Relaxed structures: La2ScAlO6

In La2ScAlO6, every Al atom was replaced by V, Y or In. Each began in the structure of La2ScAlO6, and the atoms and the lattice relaxed within its symmetry.

La2ScVO6 (P4/mmm), held on the lattice of La2ScAlO6, spin-polarized, relaxed in PBEsol (VASP):
{"group": "P4/mmm", "cell": {"a": 3.928, "c": 7.725}, "sites": [["La", "2h", 0.5, 0.5, 0.2543], ["O", "2e", 0, 0.5, 0.5], ["O", "2f", 0, 0.5, 0], ["O", "2g", 0, 0, 0.2578], ["Sc", "1a", 0, 0, 0], ["V", "1b", 0, 0, 0.5]]}
